Relaxed structures: InGa3GeO8

One point defect at a time was put into InGa3GeO8: O vacancy (site 2 of 8); O interstitial. The perfect cell has 26 atoms. Its lattice was held, and the atoms relaxed.

InGa3GeO8 (P1), relaxed in LDA (VASP):
26
Lattice="0 -6.0657 0 6.0759 -1.5164 -0.0769 0.603 1.5164 7.8153" pbc="T T T"
Ge 5.999 -4.549 -0.048
Ge 5.999 -1.516 -0.048
O 4.828 -6.065 0.437
O 4.828 -3.033 0.437
O 0.587 -3.033 1.728
O 0.587 0 1.728
Ga 4.037 -6.065 2.126
Ga 4.037 -3.032 2.126
O 3.026 -4.549 2.311
O 3.026 -1.516 2.311
Ga 1.125 -4.549 2.754
Ga 1.125 -1.516 2.754
O 5.288 -6.066 3.521
O 5.288 -3.033 3.521
O 1.341 -3.033 4.064
O 1.341 0 4.064
Ga 5.598 -4.549 4.832
Ga 5.598 -1.516 4.832
O 3.856 -4.55 5.48
O 3.856 -1.517 5.48
In 2.588 -3.034 5.694
In 2.588 -0.001 5.694
O 6.191 -6.066 5.961
O 6.191 -3.033 5.961
O 1.686 -3.033 7.495
O 1.686 0 7.495

A neutral O vacancy (site 2 of 8) in InGa3GeO8 (P1), 26-atom cell, relaxed in LDA (VASP):
25
Lattice="0 -6.0657 0 6.0759 -1.5164 -0.0769 0.603 1.5164 7.8153" pbc="T T T"
Ge 6.011 -4.549 -0.045
Ge 5.987 -1.517 -0.038
O 4.858 -6.054 0.469
O 4.868 -3.041 0.469
O 0.701 -3.047 1.701
O 0.703 0.009 1.7
Ga 3.897 -5.865 2.114
Ga 3.979 -3.199 2.147
O 3.088 -1.516 2.322
Ga 1.196 -1.519 2.735
Ga 0.905 -4.554 2.799
O 5.232 -6.061 3.529
O 5.327 -3.039 3.513
O 1.363 -3.069 4.043
O 1.357 0.03 4.05
Ga 5.6 -4.537 4.844
Ga 5.578 -1.532 4.83
O 3.843 -4.546 5.43
O 3.855 -1.525 5.514
In 2.579 -3.037 5.692
In 2.59 -0.002 5.696
O 6.173 -6.067 5.959
O 6.211 -3.033 5.952
O 1.686 -3.039 7.484
O 1.686 0.004 7.487

A neutral O interstitial in InGa3GeO8 (P1), 26-atom cell, relaxed in LDA (VASP):
27
Lattice="0 -6.0657 0 6.0759 -1.5164 -0.0769 0.603 1.5164 7.8153" pbc="T T T"
O 4.401 -6.879 0.03
Ge 6.064 -4.513 -0.039
O 4.905 -3.111 0.44
O 4.533 -5.549 0.554
O 0.654 -3.025 1.732
O 0.557 0.031 1.714
Ga 4.065 -2.96 2.1
Ga 3.952 -5.966 2.315
O 3.006 -4.428 2.444
O 3.039 -1.466 2.365
Ga 1.121 -4.527 2.774
Ga 1.126 -1.5 2.759
O 5.311 -3.01 3.509
O 5.309 -6.052 3.552
O 1.389 -0.009 4.023
O 1.344 -2.993 4.089
Ga 5.628 -1.545 4.824
Ga 5.649 -4.554 4.867
O 3.876 -4.502 5.417
O 3.897 -1.499 5.534
In 2.591 -3.002 5.721
In 2.624 0.037 5.664
O 6.403 -6.15 5.861
O 6.24 -3.033 5.964
O 1.602 -3.05 7.513
O 1.79 -0.034 7.509
Ge 6.658 -0.114 7.723
